Orthorhombic La2Co2NiPt from first principles

La2Co2NiPt was built from LaCoNi (Imma) by making a 2 + 2 superlattice of Ni and Pt (010) planes ({0001} on the underlying hexagonal axes).

VASP relaxed the cell in PBEsol, with PBE PAW potentials (Co, Ni, La, Pt), a 450 eV cutoff, Gaussian smearing of 0.1 eV. That geometry also served for r2SCAN (VASP). A copy was also relaxed with the machine-learned potential PET-OMat-S.

Computing times, on virtual CPUs of a shared Intel Xeon server
Method | k-points | One run
PBEsol (VASP) | 8×5×2 | 18 min on 16 CPUs
r2SCAN (VASP) | 8×5×2 | 58 min on 16 CPUs
PET-OMat-S | n/a | under 1 s on 1 CPU
One run is the wall time to compute the 24-atom cell from scratch, at fixed geometry with those k-points, plus any analysis of its bands, orbitals and charges, which differs between methods.

The density of states is a broadened average over interpolated bands, and can be 20% or more from the value at the Fermi level itself. The spins were started parallel, and another order may lie lower.

Property | PBEsol | PET-OMat-S | r2SCAN
Formation energy (eV/atom) | −0.316 | −0.366 | n/a
Spin moment per atom (μB) | 0.13 | n/a | 0.37
Volume per atom (Å³) | 19.30 | 20.26 | n/a
Bulk modulus (GPa) | n/a | 89 | n/a
Density of states within 0.4 eV of E_F (states/eV per atom) | 0.87 | n/a | 0.80

It has no band gap in PBEsol.

At 0 K, PET-OMat-S finds no imaginary vibration in a supercell of 48 atoms.

Orthorhombic, Pmna (No. 53), with a = 4.028 Å, b = 16.174 Å, c = 7.110 Å
Co 4h (0, 0.6283, 0.312), 4h (0, 0.1216, 0.322)
Pt 4h (0, 0.3713, 0.359)
Ni 4h (0, 0.1208, 0.660)
La 4h (0, 0.7571, 0.005), 2d (0, 1/2, 0), 2a (0, 0, 0)